Trigonal SrZrAg2Zn2 from first principles

SrZrAg2Zn2 was modelled from SrZrPt2Zn2 (P-3m1) by replacing Pt by Ag.

How was it computed?
Our DFT code relaxed the cell in r2SCAN, with our DFT code's soft PAW datasets, plane waves to 500 eV, Gaussian smearing of 0.1 eV. A copy was also relaxed with the hybrid HSE06 (our DFT code).

Computing times, on virtual CPUs of a shared AMD EPYC server
Method | k-points | One run
r2SCAN (our DFT code) | 9×9×5 | 58 s on 1 CPU
r2SCAN+SOC (our DFT code) | 9×9×5 | 98 s on 1 CPU
HSE06 (our DFT code) | 7×7×4 | 53 s on 4 CPUs
One run is the wall time to compute the 6-atom cell from scratch, at fixed geometry with those k-points, plus any analysis of its bands, orbitals and charges, which differs between methods.

The plasma energy is the unscreened one, from the bands' slopes on the Fermi surface, which was sampled on a fine grid of its own, and not on the k-mesh. It is not the plasmon's energy, which is shifted by transitions between bands. Among metals that have been measured, Drude fits to optical data mostly come within 10% of such values for simple and noble metals. They are up to about 40% lower for transition metals and their compounds, and lower still for strongly correlated ones. The mean over directions is a root mean square, and can be far from the value in any one direction: here the values in the basal plane and along c differ by a factor of up to 2.4. The resistivity is only the part that phonons cause in a perfect, ordered crystal, by the Boltzmann equation with harmonic phonons and no thermal expansion. In tests, half of 74 compounds measured 1.1 to 2 times r2SCAN's value, or 1.2 to 2.1 times PBEsol's, in part from their defects. A quarter measured more, carbides often several times as much, and a few about a third less than was computed. The mean over directions is the inverse of the mean conductivity, and is near a polycrystal's value. HSE06 tends to make a metal's bands too wide and its moments too large, so a GGA is often nearer to measurement.

What does the calculation predict?
Method | Formation energy (eV/atom) | Volume per atom (Å³) | Resistivity from phonons at 300 K (mean over directions), in μΩ cm | Drude plasma energy (mean over directions), in eV
r2SCAN | −0.206 | 22.02 | 36.4 | 4.12
HSE06 | −0.169 | 22.51 | n/a | n/a

It has no band gap in r2SCAN. It has none in HSE06 either. GAM in the program VASP disagrees on the formation energy, giving 0.064 eV/atom.

What is known of its stability?
At 0 K, r2SCAN finds no imaginary vibration in a supercell of 192 atoms.

Where are the atoms?
The crystal is trigonal (P-3m1). Its primitive cell in fractional coordinates:
a, b, c = 4.553, 4.553, 7.36 Å; α, β, γ = 90°, 90°, 120°
Zn 0.3333 0.6667 0.6832
Zn 0.6667 0.3333 0.3168
Sr 0 0 0
Zr 0 0 0.5
Ag 0.3333 0.6667 0.3057
Ag 0.6667 0.3333 0.6943